Tetragonal VAgSi2 from first principles

This crystal was built from VAgAl2 (P4/mmm) by replacing Al by Si.

Method
Structure relaxed by r2SCAN in our DFT code. Relaxed separately: the hybrid HSE06 (our DFT code).

Computing times, on virtual CPUs of a shared AMD EPYC server
Method | k-points | One run
r2SCAN (our DFT code) | 13×13×5 | 24 s on 1 CPU
r2SCAN+D3(BJ)-ATM (our DFT code) | 13×13×5 | 15 s on 1 CPU
rMS-RPBEl (VASP) | 13×13×5 | not given
HSE06 (our DFT code) | 11×11×4 | 43 s on 2 CPUs
HISS+SOC (our DFT code) | 11×11×4 | 2 min on 8 CPUs
PBEsol+DMFT (w2dynamics) | 22×22×8 | not given
One run is the wall time to compute the 4-atom cell from scratch, at fixed geometry with those k-points, plus any analysis of its bands, orbitals and charges, which differs between methods. DMFT's k-points and times are for primitive cells, which can have fewer atoms, and one run covers its bands and all the iterations of its loop.

A machine-learned potential finds that this structure, once disturbed, distorts and gains at least 144 meV per atom. The plasma energy is the unscreened one, from the bands' slopes on the Fermi surface, which was sampled on a fine grid of its own, and not on the k-mesh. It is not the plasmon's energy, which is shifted by transitions between bands. Among metals that have been measured, Drude fits to optical data mostly come within 10% of such values for simple and noble metals. They are up to about 40% lower for transition metals and their compounds, and lower still for strongly correlated ones. The mean over directions is a root mean square. The product ρλ of resistivity and mean free path follows from the Fermi surface alone, which was sampled on a fine grid of its own, and not on the k-mesh. It assumes one mean free path λ for all electrons, and gives neither ρ nor λ by itself. The smaller it is, the less resistivity a thin film's or wire's surfaces add. As a guide to real films it is rough: among metals that have been measured, fits to resistivity against thickness match it for some, and are larger for most, at times tenfold. The mean over directions is a harmonic one, and can be far from the value in any one direction: here the values in the basal plane and along c differ by a factor of up to 2.4. HSE06 tends to make a metal's bands too wide and its moments too large, so a GGA is often nearer to measurement.

Structure
The crystal is tetragonal (P4/mmm). Its primitive cell in POSCAR format:
VAgSi2
1.0
2.6381 0 0
0 2.6381 0
0 0 8.4608
Si V Ag
2 1 1
Direct
0.5 0.5 0.2158
0.5 0.5 0.7842
0 0 0
0 0 0.5

Stability
At 0 K, PBEsol in our DFT code finds it unstable against strain. In r2SCAN it is unstable against its elements.

Properties
Method | Formation energy (eV/atom) | Volume per atom (Å³) | Drude plasma energy (mean over directions), in eV | Resistivity times mean free path, ρλ (mean over directions), in 10⁻¹⁶ Ω m²
r2SCAN | 0.116 | 14.72 | 3.54 | 18.5
HSE06 | 0.064 | 14.67 | n/a | n/a

It has no band gap in r2SCAN. It has none in HSE06 or HISS+SOC either. PBEsol in our DFT code disagrees on the resistivity times mean free path, ρλ (mean over directions), giving 12.8 × 10⁻¹⁶ Ω m². Dynamical mean-field theory (PBEsol+DMFT in w2dynamics; U = 4.9 eV and J = 0.64 eV on V d) describes the paramagnet at 600 K. Such results depend on U and J. The paramagnet is a Fermi liquid. It has a mass enhancement of 1.2 and no large unscreened d moment.